Relaxed structures: YScIn2N4

One point defect at a time was put into YScIn2N4: N vacancy (next to 2 In, 2 Sc and 2 Y); Sc-on-Y antisite; Y interstitial. The perfect cell has 32 atoms. Its lattice was held, and the atoms relaxed.

YScIn2N4 (P21/m), relaxed in r2SCAN+D3(BJ):
{"group": "P2_1/m", "cell": {"a": 5.673, "b": 3.311, "c": 10.944, "beta": 99.3}, "sites": [["In", "2e", 0.1249, 0.75, 0.1204], ["In", "2e", 0.1297, 0.25, 0.6267], ["N", "2e", 0.0128, 0.75, 0.7571], ["N", "2e", 0.2472, 0.75, 0.5006], ["N", "2e", 0.2582, 0.25, 0.998], ["N", "2e", 0.4964, 0.25, 0.7595], ["Sc", "2e", 0.3706, 0.75, 0.8785], ["Y", "2e", 0.3676, 0.25, 0.3687]]}

A neutral N vacancy (next to 2 In, 2 Sc and 2 Y) in YScIn2N4 (P21/m), 32-atom cell, relaxed in r2SCAN:
31
Lattice="-5.6948 3.3233 -0.0322 5.6948 3.3233 0.0322 1.8375 3.3233 -10.8282" pbc="T T T"
N 0.348 5.836 -10.786
N 6.043 5.795 -10.754
In 2.303 5.808 -9.521
Sc -0.482 7.477 -9.487
Sc 5.193 7.477 -9.505
In 2.303 9.147 -9.521
N 1.314 4.154 -8.195
N -1.434 5.821 -8.245
N 4.261 5.81 -8.212
N 1.325 7.477 -8.201
Y 3.247 4.154 -6.816
In 0.434 5.812 -6.784
In 6.129 5.82 -6.751
Y 3.266 7.477 -6.844
N -3.352 5.794 -5.463
N -0.469 4.154 -5.401
N 2.343 5.837 -5.43
N -0.49 7.477 -5.411
In -4.247 4.154 -4.073
Y -1.352 2.527 -4.043
Y -1.352 5.781 -4.043
In 1.578 4.154 -3.941
N 0.547 2.505 -2.64
N -2.42 4.154 -2.613
N 0.547 5.803 -2.64
In 4.995 4.154 -1.375
Sc 2.25 2.4 -1.252
Sc -3.445 2.585 -1.284
In -0.496 4.154 -1.305
N -4.251 4.154 -0.073
N 1.495 4.154 -0.055

A neutral N vacancy (next to 2 In, 2 Sc and 2 Y) in YScIn2N4 (P21/m), 32-atom cell, relaxed in PBEsol:
31
Lattice="-5.6627 3.3103 -0.0394 5.6627 3.3103 0.0394 1.8131 3.3103 -10.7811" pbc="T T T"
N 0.32 5.81 -10.741
N 5.983 5.776 -10.701
In 2.28 5.784 -9.48
Sc 5.151 7.448 -9.461
In 2.28 9.112 -9.48
Sc -0.493 7.448 -9.449
N 1.293 4.138 -8.16
N -1.435 5.798 -8.213
N 4.227 5.788 -8.174
N 1.305 7.448 -8.167
Y 3.218 4.138 -6.786
In 0.42 5.789 -6.753
Y 3.236 7.448 -6.815
In 6.082 5.797 -6.714
N -0.481 4.138 -5.376
N -3.327 5.776 -5.441
N 2.336 5.81 -5.402
N 5.159 4.138 -5.346
In -4.224 4.138 -4.059
Y -1.345 2.521 -4.031
Y -1.345 5.755 -4.031
In 1.575 4.138 -3.914
N 0.541 2.493 -2.627
N -2.409 4.138 -2.603
N 0.541 5.783 -2.627
In 4.945 4.138 -1.373
Sc -3.428 2.578 -1.28
In -0.498 4.138 -1.302
Sc 2.235 2.388 -1.24
N -4.217 4.138 -0.078
N 1.498 4.138 -0.059

A neutral N vacancy (next to 2 In, 2 Sc and 2 Y) in YScIn2N4 (P21/m), 32-atom cell, relaxed in r2SCAN+D3(BJ):
31
Lattice="-5.6732 3.3115 -0.0322 5.6732 3.3115 0.0322 1.8304 3.3115 -10.7898" pbc="T T T"
N 0.346 5.815 -10.75
N 6.02 5.775 -10.718
In 2.296 5.787 -9.487
Sc -0.482 7.451 -9.456
Sc 5.173 7.451 -9.471
In 2.296 9.114 -9.487
N 1.309 4.139 -8.167
N -1.427 5.8 -8.216
N 4.246 5.79 -8.184
N 1.32 7.451 -8.173
Y 3.235 4.139 -6.792
In 0.432 5.791 -6.761
Y 3.255 7.451 -6.818
In 6.105 5.799 -6.728
N -0.465 4.139 -5.38
N -3.34 5.775 -5.441
N 2.333 5.816 -5.409
N -0.488 7.451 -5.393
In -4.234 4.139 -4.057
Y -1.351 2.516 -4.026
Y -1.351 5.763 -4.026
In 1.569 4.139 -3.927
N 0.543 2.496 -2.629
N -2.412 4.139 -2.603
N 0.543 5.783 -2.629
In 4.979 4.139 -1.37
Sc -3.427 2.572 -1.281
In -0.493 4.139 -1.301
Sc 2.246 2.395 -1.249
N -4.236 4.139 -0.072
N 1.49 4.139 -0.054

A neutral Sc-on-Y antisite in YScIn2N4 (P21/m), 32-atom cell, relaxed in r2SCAN:
32
Lattice="-5.6948 3.3233 -0.0322 5.6948 3.3233 0.0322 1.8375 3.3233 -10.8282" pbc="T T T"
N 0.356 5.805 -10.798
N 6.05 5.827 -10.766
Sc -0.482 4.154 -9.533
In -3.362 5.825 -9.531
In 2.332 5.807 -9.499
Sc -0.521 7.477 -9.477
N 4.236 5.759 -8.157
N -1.459 5.873 -8.189
N 1.323 7.477 -8.205
N 1.375 4.154 -8.148
Sc 3.262 4.154 -6.83
In 0.419 5.814 -6.789
In 6.114 5.818 -6.757
Y 3.25 7.477 -6.826
N -0.518 7.477 -5.471
N 2.346 2.536 -5.447
N -0.492 4.154 -5.429
N 2.346 5.772 -5.447
In -4.27 4.154 -4.074
In 1.428 4.154 -4.065
Y -1.423 2.484 -4.033
Y -1.423 5.824 -4.033
N 0.52 2.49 -2.643
N -2.428 4.154 -2.63
N 3.268 4.154 -2.592
N 0.52 5.818 -2.643
In -0.49 0.831 -1.313
Sc 2.333 2.492 -1.306
In -0.494 4.154 -1.301
Sc 2.333 5.816 -1.306
N -4.227 4.154 -0.048
N 1.484 4.154 0.001

A neutral Sc-on-Y antisite in YScIn2N4 (P21/m), 32-atom cell, relaxed in PBEsol:
32
Lattice="-5.6627 3.3103 -0.0394 5.6627 3.3103 0.0394 1.8131 3.3103 -10.7811" pbc="T T T"
N 0.328 5.783 -10.749
N 5.991 5.803 -10.71
Sc -0.488 4.138 -9.492
In -3.352 5.802 -9.496
In 2.31 5.785 -9.457
Sc -0.53 7.448 -9.44
N -1.461 5.851 -8.157
N 1.303 7.448 -8.172
N 1.355 4.138 -8.113
N 4.202 5.736 -8.118
Sc 3.237 4.138 -6.796
In 0.404 5.791 -6.759
Y 3.22 7.448 -6.795
In 6.067 5.796 -6.72
N 2.337 2.528 -5.427
N -0.508 4.138 -5.404
N 5.129 4.138 -5.408
N 2.337 5.748 -5.427
In -4.246 4.138 -4.065
Y -1.419 2.475 -4.016
In 1.418 4.138 -4.046
Y -1.419 5.801 -4.016
N 0.515 2.481 -2.63
N -2.419 4.138 -2.622
N 3.245 4.138 -2.576
N 0.515 5.795 -2.63
In -0.492 0.828 -1.31
Sc 2.317 2.483 -1.295
In -0.497 4.138 -1.297
Sc 2.317 5.793 -1.295
N -4.192 4.138 -0.058
N 1.487 4.138 -0.001

A neutral Sc-on-Y antisite in YScIn2N4 (P21/m), 32-atom cell, relaxed in r2SCAN+D3(BJ):
32
Lattice="-5.6732 3.3115 -0.0322 5.6732 3.3115 0.0322 1.8304 3.3115 -10.7898" pbc="T T T"
N 0.354 5.785 -10.76
N 6.027 5.805 -10.728
Sc -0.482 4.139 -9.496
In -3.35 5.804 -9.497
In 2.323 5.787 -9.465
Sc -0.52 7.451 -9.446
N -1.453 5.851 -8.161
N 1.317 7.451 -8.177
N 1.37 4.139 -8.119
N 4.22 5.74 -8.129
Sc 3.251 4.139 -6.804
In 0.417 5.793 -6.766
Y 3.237 7.451 -6.801
In 6.091 5.797 -6.734
N -0.517 7.451 -5.454
N 2.337 2.528 -5.428
N -0.49 4.139 -5.41
N 2.337 5.751 -5.428
In -4.254 4.139 -4.06
Y -1.418 2.476 -4.019
In 1.422 4.139 -4.048
Y -1.418 5.803 -4.019
N 0.518 2.481 -2.633
N -2.42 4.139 -2.621
N 3.254 4.139 -2.582
N 0.518 5.797 -2.633
In -0.488 0.828 -1.308
Sc 2.326 2.484 -1.3
In -0.492 4.139 -1.298
Sc 2.326 5.795 -1.3
N -4.21 4.139 -0.047
N 1.479 4.139 0.002

A neutral Y interstitial in YScIn2N4 (P21/m), 32-atom cell, relaxed in r2SCAN:
33
Lattice="-5.6948 3.3233 -0.0322 5.6948 3.3233 0.0322 1.8375 3.3233 -10.8282" pbc="T T T"
Sc 2.595 9.139 -9.882
Sc -0.458 4.301 -9.802
In 2.479 5.816 -9.788
Sc -0.458 7.33 -9.802
N 1.435 4.385 -8.555
N 1.435 7.246 -8.555
N -1.47 5.816 -8.472
N 4.204 5.816 -8.405
In 6.282 5.816 -8.208
Y 3.283 4.151 -6.991
In 0.481 5.816 -6.972
Y 3.283 7.481 -6.991
In 0.646 2.492 -5.91
N -0.486 4.21 -5.489
N 2.381 5.816 -5.509
N -0.486 7.421 -5.489
N -3.106 5.816 -5.248
Y -1.397 2.492 -4.081
Y -1.243 5.816 -4.112
In -4.073 4.091 -4.031
In 1.622 4.217 -3.999
N 0.64 2.492 -2.775
N 0.611 5.816 -2.761
N 3.446 4.108 -2.7
N -2.249 4.2 -2.732
Y -3.194 2.492 -1.514
In -0.363 0.831 -1.446
Sc 2.512 2.492 -1.441
In -0.363 4.154 -1.446
N -1.315 2.492 -0.206
N -4.118 4.148 -0.208
N 1.577 4.16 -0.175
N -1.328 5.816 -0.129

A neutral Y interstitial in YScIn2N4 (P21/m), 32-atom cell, relaxed in PBEsol:
33
Lattice="-5.6627 3.3103 -0.0394 5.6627 3.3103 0.0394 1.8131 3.3103 -10.7811" pbc="T T T"
Sc -0.469 4.283 -9.764
Sc -0.469 7.303 -9.764
Sc 2.565 9.103 -9.842
In 2.464 5.793 -9.749
N 1.411 4.37 -8.519
N -1.488 5.793 -8.451
N 1.411 7.216 -8.519
N 4.162 5.793 -8.347
In 6.232 5.793 -8.161
Y 3.245 4.133 -6.957
Y 3.245 7.454 -6.957
In 0.456 5.793 -6.947
In 0.641 2.483 -5.873
N -0.511 4.188 -5.481
N 2.361 5.793 -5.485
N -0.511 7.399 -5.481
N -3.077 5.793 -5.236
Y -1.393 2.483 -4.066
Y -1.226 5.793 -4.102
In -4.042 4.074 -4.015
In 1.621 4.202 -3.976
N 0.639 2.483 -2.765
N 3.432 4.084 -2.681
N -2.23 4.192 -2.721
N 0.604 5.793 -2.745
Y -3.173 2.483 -1.517
In -0.363 0.827 -1.437
Sc 2.503 2.483 -1.434
In -0.363 4.138 -1.437
N -1.316 2.483 -0.199
N -4.084 4.125 -0.214
N 1.578 4.15 -0.175
N -1.332 5.793 -0.112

A neutral Y interstitial in YScIn2N4 (P21/m), 32-atom cell, relaxed in r2SCAN+D3(BJ):
33
Lattice="-5.6732 3.3115 -0.0322 5.6732 3.3115 0.0322 1.8304 3.3115 -10.7898" pbc="T T T"
Sc -0.457 4.284 -9.766
In 2.473 5.795 -9.756
Sc -0.457 7.306 -9.766
Sc 2.584 9.107 -9.846
N 1.431 4.37 -8.526
N 1.431 7.22 -8.526
N -1.463 5.795 -8.441
N 4.189 5.795 -8.375
In 6.26 5.795 -8.178
Y 3.268 4.135 -6.965
In 0.476 5.795 -6.95
Y 3.268 7.456 -6.965
In 0.643 2.484 -5.888
N -0.484 4.197 -5.472
N 2.368 5.795 -5.489
N -0.484 7.393 -5.472
N -3.093 5.795 -5.228
Y -1.394 2.484 -4.067
Y -1.236 5.795 -4.097
In -4.058 4.076 -4.017
In 1.615 4.202 -3.985
N 0.637 2.484 -2.767
N 3.434 4.092 -2.689
N -2.239 4.187 -2.721
N 0.608 5.795 -2.748
Y -3.18 2.484 -1.507
In -0.362 0.828 -1.441
Sc 2.503 2.484 -1.436
In -0.362 4.139 -1.441
N -1.307 2.484 -0.205
N -4.101 4.135 -0.208
N 1.572 4.144 -0.176
N -1.323 5.795 -0.126
